Orthorhombic Fe2PtPd from first principles

Fe2PtPd was derived from Fe2PtNi (Cmmm; itself made from NiFe by substitution) by replacing Ni by Pd.

How was it computed?
We optimised the atoms and lattice with plane-wave PBEsol in VASP, keeping the symmetry. For comparison we relaxed it with the machine-learned potential SevenNet-0.

Computing times, on virtual CPUs of a shared server
Method | k-points | One run
PBEsol (VASP) | 8×8×13 | 1.9 min on 1 CPU
r2SCAN (VASP) | 8×8×13 | 5.9 min on 2 CPUs
SevenNet-0 | n/a | under 1 s on 1 CPU
One run is the wall time to compute the 4-atom cell from scratch, at fixed geometry with those k-points, plus any analysis of its bands, orbitals and charges, which differs between methods.

The plasma energy is the unscreened one, from the bands' slopes on the Fermi surface, which was sampled on a fine grid of its own, and not on the k-mesh. It is not the plasmon's energy, which is shifted by transitions between bands. Among metals that have been measured, Drude fits to optical data mostly come within 10% of such values for simple and noble metals. They are up to about 40% lower for transition metals and their compounds, and lower still for strongly correlated ones. The mean over directions is a root mean square. Spin-orbit coupling can matter with Pt: in tests on metals with 5d elements, it lowered the plasma energy by 5% typically and 17% at most. Bulk Fe2PtPd was computed with parallel spins. At its relaxed geometry under PBEsol, the lower of two antiparallel starts ends about 45 meV per magnetic atom higher, and no other order was tried.

What does the calculation predict?
Property | Method and value
Formation energy (eV/atom) | PBEsol gives −0.129, SevenNet-0 gives −0.167
Spin moment per atom (μB) | PBEsol gives 1.61
Volume per atom (Å³) | PBEsol gives 13.28, SevenNet-0 gives 13.82
Drude plasma energy (mean over directions), in eV | PBEsol gives 6.10

It has no band gap in PBEsol, and the states at the Fermi level are mainly Fe d.

What is known of its stability?
At 0 K, SevenNet-0 finds it unstable, with imaginary vibration at the zone centre (down to 45i cm⁻¹).

Where are the atoms?
The crystal is orthorhombic (Cmmm). Its primitive cell in extended XYZ format, in Å:
4
Lattice="2.6781 -3.7044 0 2.6781 3.7044 0 0 0 2.6764" pbc="T T T"
Fe 1.339 1.852 0
Fe 1.339 -1.852 0
Pd 2.678 0 1.338
Pt 0 0 1.338